Relaxed structures: Ti3AlC2

In Ti3AlC2, one Ti atom in 24 (3-fold site) was replaced by V, Zr or Hf. All runs used one cell of 48 atoms, in which the atoms and the lattice relaxed.

V substituting for Ti (3-fold site) in Ti3AlC2 (P63/mmc), 1 in 24, relaxed in r2SCAN:
{"group": "P3m1", "cell": {"a": 6.128, "c": 18.567}, "sites": [["Al", "1c", "2/3", "1/3", 0.2498], ["Al", "1c", "2/3", "1/3", 0.7498], ["Al", "3d", 0.1618, 0.3236, 0.2522], ["Al", "3d", 0.1668, 0.3335, 0.7497], ["C", "1a", 0, 0, 0.569], ["C", "1a", 0, 0, 0.931], ["C", "1b", "1/3", "2/3", 0.0708], ["C", "1b", "1/3", "2/3", 0.4296], ["C", "3d", 0, 0.5, 0.931], ["C", "3d", 0.3278, 0.1639, 0.4289], ["C", "3d", 0.3337, 0.1668, 0.0702], ["C", "3d", 0.5001, 0.0002, 0.5684], ["Ti", "1a", 0, 0, 0.1276], ["Ti", "1b", "1/3", "2/3", 0.6264], ["Ti", "1b", "1/3", "2/3", 0.873], ["Ti", "1c", "2/3", "1/3", 0.0006], ["Ti", "1c", "2/3", "1/3", 0.4985], ["Ti", "3d", 0.0005, 0.5003, 0.3713], ["Ti", "3d", 0.1667, 0.3334, 0.499], ["Ti", "3d", 0.1668, 0.3336, 0.0007], ["Ti", "3d", 0.3333, 0.1666, 0.873], ["Ti", "3d", 0.334, 0.167, 0.6264], ["Ti", "3d", 0.5003, 0.0005, 0.1285], ["V", "1a", 0, 0, 0.376]]}

V substituting for Ti (3-fold site) in Ti3AlC2 (P63/mmc), 1 in 24, relaxed in PBEsol:
{"group": "P3m1", "cell": {"a": 6.092, "c": 18.434}, "sites": [["Al", "1c", "2/3", "1/3", 0.2497], ["Al", "1c", "2/3", "1/3", 0.7498], ["Al", "3d", 0.1622, 0.3245, 0.2522], ["Al", "3d", 0.1667, 0.3334, 0.7497], ["C", "1a", 0, 0, 0.5687], ["C", "1a", 0, 0, 0.9313], ["C", "1b", "1/3", "2/3", 0.0706], ["C", "1b", "1/3", "2/3", 0.4298], ["C", "3d", 0, 0.5, 0.9313], ["C", "3d", 0.3281, 0.1641, 0.4291], ["C", "3d", 0.3337, 0.1668, 0.07], ["C", "3d", 0.5001, 0.0002, 0.5681], ["Ti", "1a", 0, 0, 0.1276], ["Ti", "1b", "1/3", "2/3", 0.6261], ["Ti", "1b", "1/3", "2/3", 0.8733], ["Ti", "1c", "2/3", "1/3", 0.0007], ["Ti", "1c", "2/3", "1/3", 0.4984], ["Ti", "3d", 0.0007, 0.5003, 0.3715], ["Ti", "3d", 0.1667, 0.3333, 0.499], ["Ti", "3d", 0.1668, 0.3335, 0.0007], ["Ti", "3d", 0.3333, 0.1666, 0.8733], ["Ti", "3d", 0.334, 0.167, 0.6261], ["Ti", "3d", 0.5002, 0.0004, 0.1283], ["V", "1a", 0, 0, 0.376]]}

V substituting for Ti (3-fold site) in Ti3AlC2 (P63/mmc), 1 in 24, relaxed in r2SCAN+rVV10:
{"group": "P3m1", "cell": {"a": 6.117, "c": 18.531}, "sites": [["Al", "1c", "2/3", "1/3", 0.2497], ["Al", "1c", "2/3", "1/3", 0.7498], ["Al", "3d", 0.1618, 0.3236, 0.2522], ["Al", "3d", 0.1667, 0.3335, 0.7497], ["C", "1a", 0, 0, 0.569], ["C", "1a", 0, 0, 0.931], ["C", "1b", "1/3", "2/3", 0.0708], ["C", "1b", "1/3", "2/3", 0.4296], ["C", "3d", 0, 0.5, 0.931], ["C", "3d", 0.3279, 0.164, 0.4289], ["C", "3d", 0.3337, 0.1669, 0.0702], ["C", "3d", 0.5001, 0.0002, 0.5684], ["Ti", "1a", 0, 0, 0.1278], ["Ti", "1b", "1/3", "2/3", 0.6266], ["Ti", "1b", "1/3", "2/3", 0.8729], ["Ti", "1c", "2/3", "1/3", 0.0006], ["Ti", "1c", "2/3", "1/3", 0.4985], ["Ti", "3d", 0.0005, 0.5003, 0.3712], ["Ti", "3d", 0.1667, 0.3334, 0.499], ["Ti", "3d", 0.1668, 0.3336, 0.0007], ["Ti", "3d", 0.3333, 0.1666, 0.8729], ["Ti", "3d", 0.334, 0.167, 0.6265], ["Ti", "3d", 0.5002, 0.0005, 0.1287], ["V", "1a", 0, 0, 0.3758]]}

Zr substituting for Ti (3-fold site) in Ti3AlC2 (P63/mmc), 1 in 24, relaxed in r2SCAN:
{"group": "P3m1", "cell": {"a": 6.163, "c": 18.692}, "sites": [["Al", "1c", "2/3", "1/3", 0.2505], ["Al", "1c", "2/3", "1/3", 0.7504], ["Al", "3d", 0.1665, 0.3331, 0.7504], ["Al", "3d", 0.1751, 0.3502, 0.2469], ["C", "1a", 0, 0, 0.5704], ["C", "1a", 0, 0, 0.93], ["C", "1b", "1/3", "2/3", 0.0678], ["C", "1b", "1/3", "2/3", 0.4322], ["C", "3d", 0.0005, 0.5002, 0.571], ["C", "3d", 0.3327, 0.1663, 0.0685], ["C", "3d", 0.3401, 0.1701, 0.4333], ["C", "3d", 0.5, 0.0001, 0.93], ["Ti", "1a", 0, 0, 0.1265], ["Ti", "1b", "1/3", "2/3", 0.6281], ["Ti", "1b", "1/3", "2/3", 0.8727], ["Ti", "1c", "2/3", "1/3", 0.5018], ["Ti", "1c", "2/3", "1/3", 0.9991], ["Ti", "3d", 0.0004, 0.5002, 0.1251], ["Ti", "3d", 0.1665, 0.333, 0.9991], ["Ti", "3d", 0.1668, 0.3336, 0.5014], ["Ti", "3d", 0.333, 0.1665, 0.628], ["Ti", "3d", 0.3334, 0.1667, 0.8727], ["Ti", "3d", 0.5001, 0.0001, 0.3747], ["Zr", "1a", 0, 0, 0.3671]]}

Zr substituting for Ti (3-fold site) in Ti3AlC2 (P63/mmc), 1 in 24, relaxed in PBEsol:
{"group": "P3m1", "cell": {"a": 6.124, "c": 18.565}, "sites": [["Al", "1c", "2/3", "1/3", 0.2505], ["Al", "1c", "2/3", "1/3", 0.7504], ["Al", "3d", 0.1666, 0.3331, 0.7504], ["Al", "3d", 0.1741, 0.3482, 0.2469], ["C", "1a", 0, 0, 0.5702], ["C", "1a", 0, 0, 0.9302], ["C", "1b", "1/3", "2/3", 0.0675], ["C", "1b", "1/3", "2/3", 0.4324], ["C", "3d", 0.0004, 0.5002, 0.5708], ["C", "3d", 0.3327, 0.1663, 0.0681], ["C", "3d", 0.34, 0.17, 0.4336], ["C", "3d", 0.5, 0, 0.9302], ["Ti", "1a", 0, 0, 0.126], ["Ti", "1b", "1/3", "2/3", 0.6279], ["Ti", "1b", "1/3", "2/3", 0.8729], ["Ti", "1c", "2/3", "1/3", 0.502], ["Ti", "1c", "2/3", "1/3", 0.999], ["Ti", "3d", 0.0002, 0.5001, 0.1248], ["Ti", "3d", 0.1665, 0.3331, 0.9991], ["Ti", "3d", 0.1668, 0.3337, 0.5015], ["Ti", "3d", 0.3329, 0.1664, 0.6278], ["Ti", "3d", 0.3334, 0.1667, 0.873], ["Ti", "3d", 0.5001, 0.0003, 0.3749], ["Zr", "1a", 0, 0, 0.3675]]}

Zr substituting for Ti (3-fold site) in Ti3AlC2 (P63/mmc), 1 in 24, relaxed in r2SCAN+rVV10:
{"group": "P3m1", "cell": {"a": 6.152, "c": 18.656}, "sites": [["Al", "1c", "2/3", "1/3", 0.2505], ["Al", "1c", "2/3", "1/3", 0.7504], ["Al", "3d", 0.1665, 0.3331, 0.7504], ["Al", "3d", 0.175, 0.35, 0.2469], ["C", "1a", 0, 0, 0.5704], ["C", "1a", 0, 0, 0.93], ["C", "1b", "1/3", "2/3", 0.0678], ["C", "1b", "1/3", "2/3", 0.4322], ["C", "3d", 0.0005, 0.5002, 0.571], ["C", "3d", 0.3326, 0.1663, 0.0685], ["C", "3d", 0.3401, 0.1701, 0.4333], ["C", "3d", 0.5, 0.0001, 0.93], ["Ti", "1a", 0, 0, 0.1267], ["Ti", "1b", "1/3", "2/3", 0.6282], ["Ti", "1b", "1/3", "2/3", 0.8725], ["Ti", "1c", "2/3", "1/3", 0.5019], ["Ti", "1c", "2/3", "1/3", 0.9991], ["Ti", "3d", 0.0004, 0.5002, 0.1253], ["Ti", "3d", 0.1665, 0.333, 0.9991], ["Ti", "3d", 0.1668, 0.3336, 0.5014], ["Ti", "3d", 0.333, 0.1665, 0.6282], ["Ti", "3d", 0.3334, 0.1667, 0.8726], ["Ti", "3d", 0.5001, 0.0001, 0.3745], ["Zr", "1a", 0, 0, 0.3669]]}

Hf substituting for Ti (3-fold site) in Ti3AlC2 (P63/mmc), 1 in 24, relaxed in r2SCAN:
{"group": "P3m1", "cell": {"a": 6.158, "c": 18.677}, "sites": [["Al", "1c", "2/3", "1/3", 0.2503], ["Al", "1c", "2/3", "1/3", 0.7503], ["Al", "3d", 0.1666, 0.3331, 0.7503], ["Al", "3d", 0.1735, 0.347, 0.2475], ["C", "1a", 0, 0, 0.5702], ["C", "1a", 0, 0, 0.9302], ["C", "1b", "1/3", "2/3", 0.0682], ["C", "1b", "1/3", "2/3", 0.4319], ["C", "3d", 0.0004, 0.5002, 0.5707], ["C", "3d", 0.3328, 0.1664, 0.0687], ["C", "3d", 0.3387, 0.1694, 0.4326], ["C", "3d", 0.5, 0, 0.9302], ["Hf", "1a", 0, 0, 0.368], ["Ti", "1a", 0, 0, 0.1266], ["Ti", "1b", "1/3", "2/3", 0.6279], ["Ti", "1b", "1/3", "2/3", 0.8728], ["Ti", "1c", "2/3", "1/3", 0.5013], ["Ti", "1c", "2/3", "1/3", 0.9993], ["Ti", "3d", 0.0001, 0.5001, 0.3742], ["Ti", "3d", 0.0003, 0.5002, 0.1256], ["Ti", "3d", 0.1665, 0.3331, 0.9993], ["Ti", "3d", 0.1669, 0.3337, 0.5012], ["Ti", "3d", 0.3331, 0.1665, 0.6278], ["Ti", "3d", 0.3334, 0.1667, 0.8728]]}

Hf substituting for Ti (3-fold site) in Ti3AlC2 (P63/mmc), 1 in 24, relaxed in PBEsol:
{"group": "P3m1", "cell": {"a": 6.12, "c": 18.551}, "sites": [["Al", "1c", "2/3", "1/3", 0.2503], ["Al", "1c", "2/3", "1/3", 0.7503], ["Al", "3d", 0.1666, 0.3332, 0.7504], ["Al", "3d", 0.1729, 0.3457, 0.2474], ["C", "1a", 0, 0, 0.57], ["C", "1a", 0, 0, 0.9304], ["C", "1b", "1/3", "2/3", 0.0679], ["C", "1b", "1/3", "2/3", 0.4321], ["C", "3d", 0.0004, 0.5002, 0.5705], ["C", "3d", 0.3328, 0.1664, 0.0683], ["C", "3d", 0.3389, 0.1694, 0.433], ["C", "3d", 0.5, 0, 0.9304], ["Hf", "1a", 0, 0, 0.3683], ["Ti", "1a", 0, 0, 0.1262], ["Ti", "1b", "1/3", "2/3", 0.6277], ["Ti", "1b", "1/3", "2/3", 0.873], ["Ti", "1c", "2/3", "1/3", 0.5015], ["Ti", "1c", "2/3", "1/3", 0.9993], ["Ti", "3d", 0.0002, 0.5001, 0.1253], ["Ti", "3d", 0.1666, 0.3331, 0.9993], ["Ti", "3d", 0.1669, 0.3338, 0.5013], ["Ti", "3d", 0.333, 0.1665, 0.6277], ["Ti", "3d", 0.3334, 0.1667, 0.873], ["Ti", "3d", 0.5, 0, 0.3745]]}

Hf substituting for Ti (3-fold site) in Ti3AlC2 (P63/mmc), 1 in 24, relaxed in r2SCAN+rVV10:
{"group": "P3m1", "cell": {"a": 6.147, "c": 18.64}, "sites": [["Al", "1c", "2/3", "1/3", 0.2503], ["Al", "1c", "2/3", "1/3", 0.7503], ["Al", "3d", 0.1666, 0.3331, 0.7503], ["Al", "3d", 0.1734, 0.3467, 0.2475], ["C", "1a", 0, 0, 0.5702], ["C", "1a", 0, 0, 0.9302], ["C", "1b", "1/3", "2/3", 0.0682], ["C", "1b", "1/3", "2/3", 0.4318], ["C", "3d", 0.0004, 0.5002, 0.5707], ["C", "3d", 0.3328, 0.1664, 0.0687], ["C", "3d", 0.3387, 0.1694, 0.4326], ["C", "3d", 0.5, 0, 0.9302], ["Hf", "1a", 0, 0, 0.3679], ["Ti", "1a", 0, 0, 0.1268], ["Ti", "1b", "1/3", "2/3", 0.6281], ["Ti", "1b", "1/3", "2/3", 0.8726], ["Ti", "1c", "2/3", "1/3", 0.5013], ["Ti", "1c", "2/3", "1/3", 0.9993], ["Ti", "3d", 0.0001, 0.5001, 0.3741], ["Ti", "3d", 0.0003, 0.5001, 0.1258], ["Ti", "3d", 0.1665, 0.3331, 0.9993], ["Ti", "3d", 0.1669, 0.3337, 0.5012], ["Ti", "3d", 0.3331, 0.1665, 0.628], ["Ti", "3d", 0.3334, 0.1667, 0.8726]]}
